Crystal record: Sr2HgSn (Pm-3m)

This crystal was built from Sr2HgSn (Fm-3m) by rearranging the Sn and Hg atoms into a pattern of space group Pm-3m.

How was it computed?
VASP relaxed the cell in r2SCAN, with PBE PAW potentials (Sr_sv, Sn_d, Hg), a 450 eV cutoff, Gaussian smearing of 0.1 eV. A copy was also relaxed with PBEsol (VASP) and the machine-learned potential PET-OMAD-S.

Computing times, on virtual CPUs of a shared Intel Xeon server
Method | k-points | One run
r2SCAN (VASP) | 4×4×4 | not given
r2SCAN (GPAW) | 4×4×4 | 49 min on 8 CPUs
PBEsol (VASP) | 4×4×4 | not given
LAK (VASP) | 4×4×4 | not given
B3PW91 (VASP) | 2×2×2 | not given
HSE06 (VASP) | 2×2×2 | not given
PET-OMAD-S | n/a | under 1 s on 1 CPU
One run is the wall time to compute the 16-atom cell from scratch, at fixed geometry with those k-points, plus any analysis of its bands, orbitals and charges, which differs between methods.

Where are the atoms?
data_Sr2HgSn
_symmetry_space_group_name_H-M 'Pm-3m'
_symmetry_Int_Tables_number 221
_cell_length_a 8.033
_cell_length_b 8.033
_cell_length_c 8.033
_cell_angle_alpha 90
_cell_angle_beta 90
_cell_angle_gamma 90
loop_
_atom_site_label
_atom_site_fract_x
_atom_site_fract_y
_atom_site_fract_z
Sr1 0.2453 0.2453 0.2453
Sn1 0 0.5 0.5
Hg1 0 0 0
Hg2 0 0 0.5
Sn2 0.5 0.5 0.5

What is known of its stability?
At 0 K, PET-OMAD-S finds no imaginary vibration at the zone centre. In r2SCAN another ordering, of space group Fm-3m, lies 79 meV/atom lower.

What does the calculation predict?
Formation energy (eV/atom): r2SCAN gives −0.672, PBEsol gives −0.639, PET-OMAD-S gives −0.627
Volume per atom (Å³): r2SCAN gives 32.39, PBEsol gives 31.09, PET-OMAD-S gives 31.03
Bulk modulus (GPa): PET-OMAD-S gives 32

It has no band gap in r2SCAN.